Crystal record: Li2CdTe2 (P21/m)

This crystal was modelled from In2HgTe2 (P21/m) by replacing Hg by Cd, then replacing In by Li.

Method
VASP relaxed the cell in r2SCAN, with PBE PAW potentials (Li_sv, Cd, Te), a 520 eV cutoff, Gaussian smearing of 0.1 eV. That geometry also served for the hybrid HSE06 (VASP). A copy was also relaxed with PBEsol (VASP).

Computing times, on virtual CPUs of a shared Intel Xeon server
Method | k-points | One run
r2SCAN (VASP) | 5×8×3 | not given
r2SCAN (GPAW) | 5×8×3 | 4 min on 6 CPUs
PBEsol (VASP) | 5×8×3 | not given
HSE06 (VASP) | 3×4×2 | not given
One run is the wall time to compute the 10-atom cell from scratch, at fixed geometry with those k-points, plus any analysis of its bands, orbitals and charges, which differs between methods.

An atom moved by 2.0 Å as the cell relaxed, so its bonds may not be those that it was built with. The cell's proportions changed by 107% as it relaxed. Spin-orbit coupling is left out of the properties listed below, though the crystal holds Te.

Properties
Property | r2SCAN | HSE06 | PBEsol
Band gap (eV) | 0.82 | 1.35 | 0.95
Formation energy (eV/atom) | −0.789 | n/a | −0.631
Volume per atom (Å³) | 27.51 | n/a | 26.02
Harmonic-mean electron mass (m_e) | 0.338 | n/a | 0.336

In r2SCAN the gap is direct; the valence edge is mainly Te p; the conduction edge is mainly Cd s. OFR2 in the program VASP has no result, as it failed a test of convergence. The machine-learned potential PET-OMat-S has no result, as it relaxes the crystal to another structure.

Structure
data_Li2CdTe2
_symmetry_space_group_name_H-M 'P21/m'
_symmetry_Int_Tables_number 11
_cell_length_a 4.522
_cell_length_b 4.499
_cell_length_c 13.53
_cell_angle_alpha 90
_cell_angle_beta 91.9
_cell_angle_gamma 90
loop_
_atom_site_label
_atom_site_fract_x
_atom_site_fract_y
_atom_site_fract_z
Li1 0.2601 0.25 0.4998
Li2 0.1615 0.75 0.346
Te1 0.7474 0.25 0.3773
Te2 0.2769 0.75 0.1328
Cd1 0.2396 0.25 0.0001